Relaxed structures: CdO

One point defect at a time was put into CdO: O vacancy; Cd vacancy; Cd interstitial. The perfect cell has 32 atoms. Its lattice was held, and the atoms relaxed.

A neutral O vacancy in CdO (F-43m), 32-atom cell, relaxed in PBEsol (VASP):
{"group": "I-43m", "cell": {"a": 10.147}, "sites": [["Cd", "8c", 0.1105, 0.1105, 0.8895], ["Cd", "24g", 0.1246, 0.3731, 0.6269], ["O", "6b", 0, 0, 0.5], ["O", "24g", 0.0026, 0.2451, 0.7549]]}

A neutral Cd vacancy in CdO (F-43m), 32-atom cell, spin-polarized, relaxed in PBEsol (VASP):
{"group": "I-43m", "cell": {"a": 10.147}, "sites": [["Cd", "6b", 0, 0, 0.5], ["Cd", "24g", 0.0028, 0.2484, 0.7516], ["O", "8c", 0.1385, 0.1385, 0.1385], ["O", "24g", 0.1229, 0.3747, 0.3747]]}

A neutral Cd interstitial in CdO (F-43m), 32-atom cell, relaxed in PBEsol (VASP):
33
Lattice="5.0735 -5.0735 5.0735 5.0735 5.0735 -5.0735 5.0735 5.0735 5.0735" pbc="T T T"
Cd 5.079 2.692 -2.514
O 6.336 4.096 -1.368
O 3.852 1.353 -1.293
Cd 7.569 2.637 -0.149
Cd 10.162 5.068 0.03
O 1.552 0.96 1.127
O 8.57 4.089 1.125
O 6.408 1.317 1.174
O 3.747 3.713 1.428
O 11.324 6.285 1.429
Cd 3.003 -0.17 2.463
Cd 7.568 -0.042 2.452
Cd 7.44 5.54 2.461
Cd 5.07 -2.541 2.572
Cd 5.229 2.542 2.559
Cd 12.599 4.988 2.653
Cd 10.922 1.37 3.051
Cd 8.981 3.312 3.05
O 11.194 3.584 3.636
O 6.633 3.8 3.704
O 6.349 -1.262 3.819
O 8.807 1.198 3.813
O 3.891 1.316 3.781
O 13.929 6.318 3.799
Cd 5.174 5.032 4.925
Cd 12.756 2.629 5.001
Cd 10.239 5.144 5.001
Cd 7.605 -2.523 5.103
Cd 10.015 -0.121 5.273
Cd 7.489 2.407 5.273
O 11.277 1.441 6.115
O 9.051 3.667 6.117
O 14.001 3.872 6.248
